Relaxed structures: K2SnBr6

Biaxial strain was applied to K2SnBr6 in the (001) plane. Positive strain is tensile. Indices refer to the conventional cell of the ordered crystal (Fm-3m). The atoms and the rest of the lattice relaxed, so that the only stress is the imposed one.

K2SnBr6 (Fm-3m), -0.75% biaxial strain in the (001) plane, relaxed in PBEsol (GPAW):
{"group": "I4/mmm", "cell": {"a": 7.382, "c": 10.605}, "sites": [["Br", "4e", 0, 0, 0.2466], ["Br", "8h", 0.2497, 0.2497, 0], ["K", "4d", 0, 0.5, 0.25], ["Sn", "2a", 0, 0, 0]]}

K2SnBr6 (Fm-3m), +0.75% biaxial strain in the (001) plane, relaxed in PBEsol (GPAW):
{"group": "I4/mmm", "cell": {"a": 7.494, "c": 10.431}, "sites": [["Br", "4e", 0, 0, 0.2499], ["Br", "8h", 0.2467, 0.2467, 0], ["K", "4d", 0, 0.5, 0.25], ["Sn", "2a", 0, 0, 0]]}

K2SnBr6 (Fm-3m), +1.5% biaxial strain in the (001) plane, relaxed in PBEsol (GPAW):
{"group": "I4/mmm", "cell": {"a": 7.549, "c": 10.337}, "sites": [["Br", "4e", 0, 0, 0.2519], ["Br", "8h", 0.2452, 0.2452, 0], ["K", "4d", 0, 0.5, 0.25], ["Sn", "2a", 0, 0, 0]]}

K2SnBr6 (Fm-3m), +1.5% biaxial strain in the (001) plane, other dimensions held, relaxed in PBEsol (GPAW):
{"group": "I4/mmm", "cell": {"a": 7.549, "c": 10.519}, "sites": [["Br", "4e", 0, 0, 0.2483], ["Br", "8h", 0.2452, 0.2452, 0], ["K", "4d", 0, 0.5, 0.25], ["Sn", "2a", 0, 0, 0]]}
